Crystal record: CsK2Tl3I6 (Cm)

This crystal was built from RbTlI2 (R3m) by replacing Rb by K, then replacing 33.3% of the K by Cs in an ordered pattern.

The geometry is from r2SCAN (our DFT code, 500 eV cutoff) under symmetry constraints. Single-point runs followed with the hybrid HSE06 (VASP). Values from PBEsol (our DFT code) follow a separate relaxation.

Computing times, on virtual CPUs of a shared AMD EPYC server
Method | k-points | One run
r2SCAN (our DFT code) | 4×4×3 | 2.2 min on 2 CPUs
PBEsol (our DFT code) | 4×4×3 | 95 s on 1 CPU
LAK (VASP) | 4×4×3 | not given
HSE06 (VASP) | 2×2×2 | not given
RS-DDH+SOC (our DFT code) | 2×2×2 | 2.5 min on 6 CPUs
One run is the wall time to compute the 12-atom cell from scratch, at fixed geometry with those k-points, plus any analysis of its bands, orbitals and charges, which differs between methods. One run of RS-DDH+SOC (our DFT code) leaves out the run for its permittivity.

Spin-orbit coupling is left out of the properties listed below, though the crystal holds I and Tl. The formation energy's elemental references include the I2 molecule.

The crystal is monoclinic (Cm). Its primitive cell in extended XYZ format, in Å:
12
Lattice="7.4839 -4.3208 -0.0172 0.0154 -8.6149 -0.0086 2.5097 -1.449 -8.7177" pbc="T T T"
Cs 0.013 -0.007 -0.04
K 4.998 -5.779 -8.717
K 7.52 -10.054 -8.726
I 5.177 -2.989 -6.467
I 7.376 -7.199 -6.478
I 2.454 -7.083 -6.469
I 7.495 -9.883 -2.336
I 2.67 -1.541 -2.24
I 4.838 -5.843 -2.327
Tl 4.97 -8.65 -4.425
Tl 7.517 -4.34 -4.38
Tl 2.508 -4.274 -4.416

Property | Method and value
Band gap (eV) | r2SCAN gives 3.28, HSE06 gives 3.62, PBEsol gives 2.67
Formation energy (eV/atom) | r2SCAN gives −1.333, PBEsol gives −1.172
Volume per atom (Å³) | r2SCAN gives 46.76, PBEsol gives 44.08
Bulk modulus (GPa) | PBEsol gives 14
Harmonic-mean electron mass (m_e) | r2SCAN gives 0.397, PBEsol gives 0.358

In r2SCAN the gap is direct in this ordered cell; the valence edge is mainly I p and Tl s.

At 0 K, r2SCAN finds no imaginary vibration at the zone centre, though PBEsol finds a vibration that is very soft or unstable. Its r2SCAN energy of mixing from KTlI2 and CsTlI2 in the R3m structure is +4 meV/atom.